Relaxed structures: HfNiSn

A uniaxial stress strained HfNiSn along [111]. Positive strain is tensile. The atoms and the rest of the lattice relaxed, so that the only stress is the imposed one.

HfNiSn (F-43m), relaxed in PBE (VASP):
{"group": "F-43m", "cell": {"a": 6.115}, "sites": [["Hf", "4a", 0, 0, 0], ["Ni", "4c", 0.25, 0.25, 0.25], ["Sn", "4b", 0, 0, 0.5]]}

HfNiSn (F-43m), relaxed in optB88-vdW (CP2K):
{"group": "F-43m", "cell": {"a": 6.137}, "sites": [["Hf", "4a", 0, 0, 0], ["Ni", "4d", 0.25, 0.25, 0.75], ["Sn", "4b", 0, 0, 0.5]]}

HfNiSn (F-43m), -1.5% uniaxial strain along [111], relaxed in PBE (VASP):
{"group": "R3m", "cell": {"a": 4.341, "c": 10.433}, "sites": [["Hf", "3a", 0, 0, 0.9994], ["Ni", "3a", 0, 0, 0.2498], ["Sn", "3a", 0, 0, 0.5008]]}

HfNiSn (F-43m), -1.5% uniaxial strain along [111], relaxed in LDA (Quantum ESPRESSO):
{"group": "R3m", "cell": {"a": 4.257, "c": 10.228}, "sites": [["Hf", "3a", 0, 0, 0.9994], ["Ni", "3a", 0, 0, 0.2498], ["Sn", "3a", 0, 0, 0.5008]]}

HfNiSn (F-43m), -1.5% uniaxial strain along [111], relaxed in optB88-vdW (CP2K):
{"group": "R3m", "cell": {"a": 4.358, "c": 10.47}, "sites": [["Hf", "3a", 0, 0, 0.9995], ["Ni", "3a", 0, 0, 0.2497], ["Sn", "3a", 0, 0, 0.5008]]}

HfNiSn (F-43m), -3% uniaxial strain along [111], relaxed in PBE (VASP):
{"group": "R3m", "cell": {"a": 4.359, "c": 10.274}, "sites": [["Hf", "3a", 0, 0, 0.0013], ["Ni", "3a", 0, 0, 0.7504], ["Sn", "3a", 0, 0, 0.4983]]}

HfNiSn (F-43m), -3% uniaxial strain along [111], relaxed in LDA (Quantum ESPRESSO):
{"group": "R3m", "cell": {"a": 4.274, "c": 10.072}, "sites": [["Hf", "3a", 0, 0, 0.0013], ["Ni", "3a", 0, 0, 0.7504], ["Sn", "3a", 0, 0, 0.4982]]}

HfNiSn (F-43m), -3% uniaxial strain along [111], relaxed in optB88-vdW (CP2K):
{"group": "R3m", "cell": {"a": 4.377, "c": 10.311}, "sites": [["Hf", "3a", 0, 0, 0.0011], ["Ni", "3a", 0, 0, 0.7507], ["Sn", "3a", 0, 0, 0.4982]]}

HfNiSn (F-43m), -4.5% uniaxial strain along [111], relaxed in PBE (VASP):
{"group": "R3m", "cell": {"a": 4.379, "c": 10.115}, "sites": [["Hf", "3a", 0, 0, 0.9978], ["Ni", "3a", 0, 0, 0.2493], ["Sn", "3a", 0, 0, 0.5028]]}

HfNiSn (F-43m), -4.5% uniaxial strain along [111], relaxed in LDA (Quantum ESPRESSO):
{"group": "R3m", "cell": {"a": 4.294, "c": 9.916}, "sites": [["Hf", "3a", 0, 0, 0.9977], ["Ni", "3a", 0, 0, 0.2494], ["Sn", "3a", 0, 0, 0.5029]]}

HfNiSn (F-43m), -4.5% uniaxial strain along [111], relaxed in r2SCAN (VASP):
{"group": "R3m", "cell": {"a": 4.345, "c": 10.039}, "sites": [["Hf", "3a", 0, 0, 0.9981], ["Ni", "3a", 0, 0, 0.2493], ["Sn", "3a", 0, 0, 0.5027]]}

HfNiSn (F-43m), -4.5% uniaxial strain along [111], relaxed in optB88-vdW (CP2K):
{"group": "R3m", "cell": {"a": 4.397, "c": 10.151}, "sites": [["Hf", "3a", 0, 0, 0.002], ["Ni", "3a", 0, 0, 0.751], ["Sn", "3a", 0, 0, 0.497]]}

HfNiSn (F-43m), -4.5% uniaxial strain along [111], other dimensions held, relaxed in PBE (VASP):
{"group": "R3m", "cell": {"a": 4.324, "c": 10.115}, "sites": [["Hf", "3a", 0, 0, 0.9983], ["Ni", "3a", 0, 0, 0.2495], ["Sn", "3a", 0, 0, 0.5022]]}

HfNiSn (F-43m), -4.5% uniaxial strain along [111], other dimensions held, relaxed in LDA (Quantum ESPRESSO):
{"group": "R3m", "cell": {"a": 4.239, "c": 9.916}, "sites": [["Hf", "3a", 0, 0, 0.0018], ["Ni", "3a", 0, 0, 0.7505], ["Sn", "3a", 0, 0, 0.4977]]}

HfNiSn (F-43m), -4.5% uniaxial strain along [111], other dimensions held, relaxed in optB88-vdW (CP2K):
{"group": "R3m", "cell": {"a": 4.34, "c": 10.151}, "sites": [["Hf", "3a", 0, 0, 0.0015], ["Ni", "3a", 0, 0, 0.7508], ["Sn", "3a", 0, 0, 0.4977]]}
